Computed properties of Mg2YSiGe (Cmmm)

Mg2YSiGe was built from Mg2YGe2 (I4/mmm) by making a 1 + 1 superlattice of Ge and Si (110) planes (on the ordered crystal's own axes).

Method
We optimised the atoms and lattice with plane-wave r2SCAN in VASP, keeping the symmetry. We then ran the hybrid HSE06 (VASP) on the result. For comparison we relaxed it with the machine-learned potential PET-OMat-S.

Computing times, on virtual CPUs of a shared Intel Xeon server
Method | k-points | One run
r2SCAN (VASP) | 6×6×6 | not given
r2SCAN (GPAW) | 6×6×6 | 3.9 min on 8 CPUs
rSCAN (GPAW) | 6×6×6 | 4.8 min on 8 CPUs
HLE17 (VASP) | 6×6×6 | not given
HSE06 (VASP) | 6×6×6 | not given
PET-OMat-S | n/a | under 1 s on 1 CPU
One run is the wall time to compute the 10-atom cell from scratch, at fixed geometry with those k-points, plus any analysis of its bands, orbitals and charges, which differs between methods. HSE06 (VASP) takes its exact exchange from every second k-point along each axis.

HSE06 tends to make a metal's bands too wide and its moments too large, so a GGA is often nearer to measurement. The density of states is a broadened average over interpolated bands, and can be 20% or more from the value at the Fermi level itself. The k-mesh alone can make changes of about 3% in the density of states, so its trend here is hardly resolved.

Structure
The crystal is orthorhombic (Cmmm). Its primitive cell in POSCAR format:
Mg2YSiGe
1.0
0 0 -5.9258
2.655 -5.2933 0
-6.5418 0.0313 0
Mg Si Ge Y
4 2 2 2
Direct
0.7536 0 0.5
0.2464 0.5 0.5
0.7536 0.5 0.5
0.2464 0 0.5
0 0.6008 0.2016
0 0.3992 0.7984
0.5 0.1059 0.2118
0.5 0.8941 0.7882
0 0 0
0.5 0.5 0

Properties
Method | Formation energy (eV/atom) | Volume per atom (Å³) | Bulk modulus (GPa) | Density of states within 0.4 eV of E_F (states/eV per atom)
r2SCAN | −0.456 | 20.47 | n/a | 0.40
HSE06 | n/a | n/a | n/a | 0.36
PET-OMat-S | −0.408 | 20.76 | 63 | n/a

It has no band gap in r2SCAN. It has none in HSE06 either.

Stability
At 0 K, PET-OMat-S finds no imaginary vibration in a supercell of 80 atoms.